Crystal record: PbBeSSe (Pmm2)

PbBeSSe was built from PbCdSSe (Pmm2; itself made from PbS by substitution) by replacing Cd by Zn, then replacing Zn by Be.

We optimised the atoms and lattice with plane-wave PBEsol in VASP, keeping the symmetry.

Computing times, on virtual CPUs of a shared server
Method | k-points | One run
PBEsol (VASP) | 9×7×8 | 74 s on 1 CPU
SCAN (VASP) | 9×7×8 | 10 min on 1 CPU
One run is the wall time to compute the 4-atom cell from scratch, at fixed geometry with those k-points, plus any analysis of its bands, orbitals and charges, which differs between methods.

A machine-learned potential finds that this structure, once disturbed, distorts and gains at least 90 meV per atom. The formation energy's elemental references include the S8 molecule.

Property | PBEsol
Formation energy (eV/atom) | −0.363
Volume per atom (Å³) | 23.45

It has no band gap in PBEsol. The machine-learned potential PET-MAD-S 1.6 has no result, as it relaxes the crystal to another structure.

data_PbBeSSe
_symmetry_space_group_name_H-M 'Pmm2'
_symmetry_Int_Tables_number 25
_cell_length_a 3.74
_cell_length_b 5.221
_cell_length_c 4.805
_cell_angle_alpha 90
_cell_angle_beta 90
_cell_angle_gamma 90
loop_
_atom_site_label
_atom_site_fract_x
_atom_site_fract_y
_atom_site_fract_z
S1 0 0.5 0.0678
Se1 0.5 0 0.749
Be1 0.5 0.5 0.8904
Pb1 0 0 0.2928

Be has 2 S at 2.05 and 2 Se at 2.70 Å; Pb has 2 S at 2.83 and 4 Se at 2.88 to 3.21 Å.